Relaxed structures: Pd3In

A uniaxial stress strained Pd3In along [001]. Positive strain is tensile. The atoms and the rest of the lattice relaxed, so that the only stress is the imposed one.

Pd3In (I4/mmm), relaxed in r2SCAN+SOC:
{"group": "I4/mmm", "cell": {"a": 4.086, "c": 15.304}, "sites": [["In", "4e", 0, 0, 0.3749], ["Pd", "4c", 0, 0.5, 0], ["Pd", "4d", 0, 0.5, 0.25], ["Pd", "4e", 0, 0, 0.1261]]}

Pd3In (I4/mmm), -1% uniaxial strain along [001], relaxed in r2SCAN:
{"group": "I4/mmm", "cell": {"a": 4.104, "c": 15.152}, "sites": [["In", "4e", 0, 0, 0.3747], ["Pd", "4c", 0, 0.5, 0], ["Pd", "4d", 0, 0.5, 0.25], ["Pd", "4e", 0, 0, 0.1259]]}

Pd3In (I4/mmm), -1% uniaxial strain along [001], relaxed in PBEsol:
{"group": "I4/mmm", "cell": {"a": 4.071, "c": 15.08}, "sites": [["In", "4e", 0, 0, 0.3749], ["Pd", "4c", 0, 0.5, 0], ["Pd", "4d", 0, 0.5, 0.25], ["Pd", "4e", 0, 0, 0.1259]]}

Pd3In (I4/mmm), -1% uniaxial strain along [001], relaxed in r2SCAN+SOC:
{"group": "I4/mmm", "cell": {"a": 4.104, "c": 15.151}, "sites": [["In", "4e", 0, 0, 0.3747], ["Pd", "4c", 0, 0.5, 0], ["Pd", "4d", 0, 0.5, 0.25], ["Pd", "4e", 0, 0, 0.1259]]}

Pd3In (I4/mmm), -1% uniaxial strain along [001], relaxed in HSE06:
{"group": "I4/mmm", "cell": {"a": 4.112, "c": 15.128}, "sites": [["In", "4e", 0, 0, 0.3747], ["Pd", "4c", 0, 0.5, 0], ["Pd", "4d", 0, 0.5, 0.25], ["Pd", "4e", 0, 0, 0.126]]}

Pd3In (I4/mmm), +1% uniaxial strain along [001], relaxed in r2SCAN+SOC:
{"group": "I4/mmm", "cell": {"a": 4.069, "c": 15.457}, "sites": [["In", "4e", 0, 0, 0.3751], ["Pd", "4c", 0, 0.5, 0], ["Pd", "4d", 0, 0.5, 0.25], ["Pd", "4e", 0, 0, 0.1262]]}

Pd3In (I4/mmm), +1% uniaxial strain along [001], relaxed in HSE06:
{"group": "I4/mmm", "cell": {"a": 4.077, "c": 15.434}, "sites": [["In", "4e", 0, 0, 0.375], ["Pd", "4c", 0, 0.5, 0], ["Pd", "4d", 0, 0.5, 0.25], ["Pd", "4e", 0, 0, 0.1262]]}

Pd3In (I4/mmm), +2% uniaxial strain along [001], relaxed in r2SCAN:
{"group": "I4/mmm", "cell": {"a": 4.052, "c": 15.611}, "sites": [["In", "4e", 0, 0, 0.3752], ["Pd", "4c", 0, 0.5, 0], ["Pd", "4d", 0, 0.5, 0.25], ["Pd", "4e", 0, 0, 0.1263]]}

Pd3In (I4/mmm), +2% uniaxial strain along [001], relaxed in PBEsol:
{"group": "I4/mmm", "cell": {"a": 4.018, "c": 15.537}, "sites": [["In", "4e", 0, 0, 0.3754], ["Pd", "4c", 0, 0.5, 0], ["Pd", "4d", 0, 0.5, 0.25], ["Pd", "4e", 0, 0, 0.1263]]}

Pd3In (I4/mmm), +2% uniaxial strain along [001], relaxed in r2SCAN+SOC:
{"group": "I4/mmm", "cell": {"a": 4.052, "c": 15.61}, "sites": [["In", "4e", 0, 0, 0.3752], ["Pd", "4c", 0, 0.5, 0], ["Pd", "4d", 0, 0.5, 0.25], ["Pd", "4e", 0, 0, 0.1264]]}

Pd3In (I4/mmm), +2% uniaxial strain along [001], relaxed in HSE06:
{"group": "I4/mmm", "cell": {"a": 4.06, "c": 15.587}, "sites": [["In", "4e", 0, 0, 0.3752], ["Pd", "4c", 0, 0.5, 0], ["Pd", "4d", 0, 0.5, 0.25], ["Pd", "4e", 0, 0, 0.1264]]}

Pd3In (I4/mmm), +2% uniaxial strain along [001], other dimensions held, relaxed in r2SCAN:
{"group": "I4/mmm", "cell": {"a": 4.086, "c": 15.611}, "sites": [["In", "4e", 0, 0, 0.3751], ["Pd", "4c", 0, 0.5, 0], ["Pd", "4d", 0, 0.5, 0.25], ["Pd", "4e", 0, 0, 0.1263]]}

Pd3In (I4/mmm), +2% uniaxial strain along [001], other dimensions held, relaxed in PBEsol:
{"group": "I4/mmm", "cell": {"a": 4.053, "c": 15.537}, "sites": [["In", "4e", 0, 0, 0.3753], ["Pd", "4c", 0, 0.5, 0], ["Pd", "4d", 0, 0.5, 0.25], ["Pd", "4e", 0, 0, 0.1263]]}

Pd3In (I4/mmm), +2% uniaxial strain along [001], other dimensions held, relaxed in r2SCAN+SOC:
{"group": "I4/mmm", "cell": {"a": 4.086, "c": 15.61}, "sites": [["In", "4e", 0, 0, 0.3751], ["Pd", "4c", 0, 0.5, 0], ["Pd", "4d", 0, 0.5, 0.25], ["Pd", "4e", 0, 0, 0.1263]]}

Pd3In (I4/mmm), +2% uniaxial strain along [001], other dimensions held, relaxed in HSE06:
{"group": "I4/mmm", "cell": {"a": 4.094, "c": 15.587}, "sites": [["In", "4e", 0, 0, 0.375], ["Pd", "4c", 0, 0.5, 0], ["Pd", "4d", 0, 0.5, 0.25], ["Pd", "4e", 0, 0, 0.1263]]}
